Relaxed structures: HfTiC2

The outermost plane of Ti on both faces of a (100) film of HfTiC2 was replaced by Cr, Nb or Mo. The film has 24 atoms in its cell. They relaxed, at the in-plane lattice that an earlier step gave it.

A (100) film of HfTiC2, about 10 Å thick ({110} on the underlying cubic axes), relaxed in PBEsol:
24
Lattice="4.4868 0 0 0 6.3068 0 0 0 20.8809" pbc="T T F"
C 1.122 5.435 6.542
C 1.122 2.453 6.589
Hf 3.365 5.466 6.57
Ti 3.365 2.391 6.744
Hf 1.122 0.796 8.029
C 3.365 0.802 7.982
Ti 1.122 3.919 8.05
C 3.365 3.9 8.046
C 1.122 2.424 9.674
Ti 3.365 2.391 9.727
C 1.122 5.471 9.671
Hf 3.365 5.489 9.689
Hf 1.122 0.818 11.192
C 3.365 0.835 11.21
Ti 1.122 3.916 11.154
C 3.365 3.883 11.207
C 1.122 2.406 12.834
Ti 3.365 2.388 12.831
C 1.122 5.505 12.899
Hf 3.365 5.511 12.852
Ti 1.122 3.916 14.137
Hf 1.122 0.841 14.311
C 3.365 0.872 14.339
C 3.365 3.854 14.292

A (100) film of HfTiC2, about 10 Å thick ({110} on the underlying cubic axes), with Cr for the outermost Ti, spin-polarized, relaxed in PBEsol:
24
Lattice="4.4868 0 0 0 6.3068 0 0 0 20.8373" pbc="T T F"
C 1.122 5.433 6.55
Hf 3.365 5.46 6.514
C 1.122 2.464 6.58
Cr 3.365 2.411 6.881
Hf 1.122 0.802 7.998
C 3.365 0.81 7.96
C 3.365 3.901 8.033
Ti 1.122 3.954 8.033
C 1.122 5.473 9.645
C 1.122 2.419 9.661
Ti 3.365 2.391 9.716
Hf 3.365 5.495 9.655
Ti 1.122 3.916 11.121
Hf 1.122 0.812 11.182
C 3.365 0.833 11.192
C 3.365 3.888 11.176
C 1.122 2.406 12.804
Ti 3.365 2.353 12.804
Hf 3.365 5.505 12.839
C 1.122 5.497 12.877
Cr 1.122 3.896 13.956
Hf 1.122 0.847 14.323
C 3.365 0.874 14.287
C 3.365 3.843 14.257

A (100) film of HfTiC2, about 10 Å thick ({110} on the underlying cubic axes), with Nb for the outermost Ti, relaxed in PBEsol:
24
Lattice="4.4868 0 0 0 6.3068 0 0 0 20.8373" pbc="T T F"
C 1.122 2.443 6.499
C 1.122 5.429 6.506
Hf 3.365 5.474 6.51
Nb 3.365 2.41 6.686
Hf 1.122 0.791 8.017
C 3.365 0.828 7.969
C 3.365 3.901 8.045
Ti 1.122 3.958 8.043
C 1.122 2.418 9.643
C 1.122 5.468 9.627
Ti 3.365 2.397 9.707
Hf 3.365 5.491 9.659
Ti 1.122 3.909 11.13
Hf 1.122 0.815 11.179
C 3.365 0.839 11.21
C 3.365 3.889 11.194
Ti 3.365 2.349 12.794
C 1.122 2.406 12.792
Hf 3.365 5.516 12.82
C 1.122 5.479 12.869
Nb 1.122 3.897 14.152
Hf 1.122 0.833 14.327
C 3.365 0.878 14.331
C 3.365 3.864 14.338

A (100) film of HfTiC2, about 10 Å thick ({110} on the underlying cubic axes), with Mo for the outermost Ti, relaxed in PBEsol:
24
Lattice="4.4868 0 0 0 6.3068 0 0 0 20.8373" pbc="T T F"
C 1.122 2.449 6.505
C 1.122 5.438 6.503
Hf 3.365 5.478 6.492
Mo 3.365 2.413 6.774
Hf 1.122 0.792 8.015
C 3.365 0.836 7.991
Ti 1.122 3.973 8.038
C 3.365 3.896 8.052
C 1.122 2.419 9.646
C 1.122 5.468 9.62
Hf 3.365 5.494 9.646
Ti 3.365 2.395 9.716
Ti 1.122 3.912 11.122
Hf 1.122 0.813 11.191
C 3.365 0.839 11.217
C 3.365 3.888 11.192
Ti 3.365 2.334 12.799
C 1.122 2.411 12.785
C 1.122 5.471 12.846
Hf 3.365 5.515 12.822
Mo 1.122 3.894 14.064
Hf 1.122 0.829 14.345
C 3.365 0.868 14.334
C 3.365 3.858 14.332
